Relaxed structures: Mn4GaAlB4

Biaxial strain was applied to Mn4GaAlB4 in the (010) plane. Positive strain is tensile. Indices refer to the conventional cell of the ordered crystal (Cmmm). The atoms and the rest of the lattice relaxed, so that the only stress is the imposed one.

Mn4GaAlB4 (Cmmm), -1% biaxial strain in the (010) plane, spin-polarized, relaxed in PBEsol (GPAW):
{"group": "Cmmm", "cell": {"a": 2.852, "b": 11.213, "c": 5.563}, "sites": [["Al", "2a", 0, 0, 0], ["B", "4i", 0, 0.2054, 0], ["B", "4j", 0, 0.207, 0.5], ["Ga", "2d", 0, 0, 0.5], ["Mn", "8n", 0, 0.3535, 0.2497]]}

Mn4GaAlB4 (Cmmm), +1% biaxial strain in the (010) plane, spin-polarized, relaxed in PBEsol (GPAW):
{"group": "Cmmm", "cell": {"a": 2.91, "b": 10.972, "c": 5.675}, "sites": [["Al", "2a", 0, 0, 0], ["B", "4i", 0, 0.2059, 0], ["B", "4j", 0, 0.2076, 0.5], ["Ga", "2d", 0, 0, 0.5], ["Mn", "8n", 0, 0.3542, 0.2494]]}

Mn4GaAlB4 (Cmmm), +2% biaxial strain in the (010) plane, spin-polarized, relaxed in PBEsol (GPAW):
{"group": "Cmmm", "cell": {"a": 2.939, "b": 10.87, "c": 5.731}, "sites": [["Al", "2a", 0, 0, 0], ["B", "4i", 0, 0.2062, 0], ["B", "4j", 0, 0.208, 0.5], ["Ga", "2d", 0, 0, 0.5], ["Mn", "8n", 0, 0.3543, 0.2492]]}

Mn4GaAlB4 (Cmmm), +2% biaxial strain in the (010) plane, other dimensions held, spin-polarized, relaxed in PBEsol (GPAW):
{"group": "Cmmm", "cell": {"a": 2.939, "b": 11.088, "c": 5.731}, "sites": [["Al", "2a", 0, 0, 0], ["B", "4i", 0, 0.2062, 0], ["B", "4j", 0, 0.2079, 0.5], ["Ga", "2d", 0, 0, 0.5], ["Mn", "8n", 0, 0.3528, 0.2494]]}
